LuYPd4Al2 (P-6m2)

This crystal was derived from LaYPd4Al2 (P-6m2) by replacing La by Lu.

We optimised the atoms and lattice with plane-wave r2SCAN in our DFT code, keeping the symmetry. We then ran the hybrid HSE06 (our DFT code) on the result. For comparison we relaxed it with PBEsol (our DFT code).

Computing times, on virtual CPUs of a shared AMD EPYC server
Method | k-points | One run
r2SCAN (our DFT code) | 11×11×4 | 84 s on 1 CPU
PBEsol (our DFT code) | 11×11×4 | 58 s on 1 CPU
rSCAN (GPAW) | 11×11×4 | not given
MGGAC (VASP) | 11×11×4 | not given
HISS (our DFT code) | 9×9×3 | 2.2 min on 6 CPUs
HSE06 (our DFT code) | 9×9×3 | 82 s on 6 CPUs
One run is the wall time to compute the 8-atom cell from scratch, at fixed geometry with those k-points, plus any analysis of its bands, orbitals and charges, which differs between methods.

The resistivity is only the part that phonons cause in a perfect, ordered crystal, by the Boltzmann equation with harmonic phonons and no thermal expansion. In tests, half of 74 compounds measured 1.1 to 2 times r2SCAN's value, or 1.2 to 2.1 times PBEsol's, in part from their defects. A quarter measured more, carbides often several times as much, and a few about a third less than was computed. The mean over directions is the inverse of the mean conductivity, and is near a polycrystal's value. HSE06 tends to make a metal's bands too wide and its moments too large, so a GGA is often nearer to measurement. The density of states is a broadened average over interpolated bands, and can be 20% or more from the value at the Fermi level itself.

The crystal is hexagonal (P-6m2). Its primitive cell in fractional coordinates:
a, b, c = 4.328, 4.328, 9.054 Å; α, β, γ = 90°, 90°, 120°
Al 0.6667 0.3333 0.2454
Al 0.6667 0.3333 0.7546
Y 0.3333 0.6667 0.5
Pd 0 0 0.3252
Pd 0 0 0.6748
Pd 0.3333 0.6667 0.1654
Pd 0.3333 0.6667 0.8346
Lu 0 0 0

At 0 K, r2SCAN finds no imaginary vibration in a supercell of 256 atoms.

Property | r2SCAN | HSE06 | PBEsol
Formation energy (eV/atom) | −0.976 | n/a | −0.939
Volume per atom (Å³) | 18.36 | n/a | 17.96
Resistivity from phonons at 300 K (mean over directions), in μΩ cm | 15.2 | n/a | 15.2
Bulk modulus (GPa) | n/a | n/a | 121
Density of states at E_F (states/eV per atom) | 0.56 | 0.47 | 0.57
Shear modulus (GPa) | n/a | n/a | 42

It has no band gap in r2SCAN. It has none in HISS or HSE06 either.